Monoclinic MnTeO3F from first principles

The starting structure is that of GaTeO3F (P21/c), with Ga replaced by Mn.

Method
VASP relaxed the atoms and the lattice in PBE+U, with PBE PAW potentials (O, F, Mn_pv, Te), a 520 eV cutoff, Gaussian smearing of 0.05 eV, U = 3.9 eV on Mn d and 5×4×2 k-points along the computed cell's own vectors. r2SCAN was run once at that geometry, with no U, from the same starting spins. The spins are collinear and spin–orbit coupling is left out, so no moment has an orbital part. An atom's moment is the part within a sphere round it, so the atoms' moments needn't add up to the cell's. In a test, such moments on V to Ni lay typically 0.2 to 0.4 μB from measured ordered moments. In a test, a search of spin orders like the one below ended with antiparallel spins for three in four known antiferromagnets, and with parallel ones for seven in eight ferromagnets.

Computing times, on virtual CPUs of a shared Intel Xeon server
Method | k-points | Work | Runs | Total CPU time
PBE+U (VASP) | 5×4×2 | 1 cell of 24 atoms, relaxed | 4 | 2.6 h
r2SCAN (VASP) | 5×4×2 | 1 cell of 24 atoms, fixed geometry | 1 | 1.7 h
A total includes any relaxation, mostly from another method's geometry, and further runs for band edges, spin states, other properties or references, whose cells and meshes can differ.

The PBE+U formation energy is against the pure elements, each relaxed by the same method but with no U on Mn. It includes the fitted corrections of Wang et al. (2021) that the Materials Project uses: −0.687 eV for each O, −0.462 eV for each F and −1.668 eV for each Mn. In a test on known compounds, such values lay typically 0.05 eV per atom from measured enthalpies, and over 0.18 in one case of ten. It doesn't show whether the crystal is stable against other compounds.

Results
Net spin moment of the 24-atom cell: PBE+U gives 16.00 μB, r2SCAN gives 16.00 μB
Formation energy: PBE+U gives −1.960 eV/atom
Volume: PBE+U gives 13.96 Å³ per atom

In PBE+U the state given has parallel spins, and a gap at the computed k-points. Its spins started with sizes of 5 μB on Mn. The crystal was first relaxed from a start with parallel spins, and two other patterns of signs were then tried at that geometry. The first state is the one given. The nearest other had antiparallel spins that cancel, and lay 4 meV per atom of Mn above it. So small a difference leaves the true order open. The relaxation kept the symmetry of the atoms and their starting spins. Any distortions of under 0.02 Å were then averaged out.

Structure
The crystal is monoclinic (P21/c). Its 24-atom cell in extended XYZ format, in Å:
24
Lattice="5.1183 0 -0.0137 0 5.3877 0 -3.4184 0 12.162" pbc="T T T"
O 4.19 0.461 0.806
O -0.07 0.546 10.211
O -1.983 4.856 8.558
O 1.639 2.147 4.13
O 1.77 4.841 1.937
O 0.061 3.24 8.018
O 1.973 2.162 9.671
O -2.49 4.927 11.342
O 2.48 2.233 6.887
O 3.683 0.532 3.59
O -0.274 3.225 2.477
O -0.781 3.155 5.261
F 0.53 3.191 12.085
F -0.54 0.497 6.144
F 2.24 4.891 6.004
F 1.169 2.197 0.063
Mn 3.07 1.385 5.208
Mn 0.339 4.079 0.859
Mn 1.361 1.309 11.289
Mn -1.37 4.002 6.94
Te 2.796 1.094 1.987
Te 0.614 3.787 4.08
Te 1.086 1.6 8.068
Te -1.096 4.294 10.161

Spin moments in μB, in the same order of atoms:
PBE+U: 0.00 −0.02 −0.04 −0.02 −0.02 −0.02 −0.04 0.00 0.00 −0.04 −0.04 0.00 0.02 0.02 0.02 0.02 3.88 3.88 3.88 3.88 0.03 0.03 0.03 0.03
r2SCAN: 0.03 0.00 −0.02 0.00 0.00 0.00 −0.02 0.03 0.03 −0.02 −0.02 0.03 0.04 0.04 0.04 0.04 3.76 3.76 3.76 3.76 0.04 0.04 0.04 0.04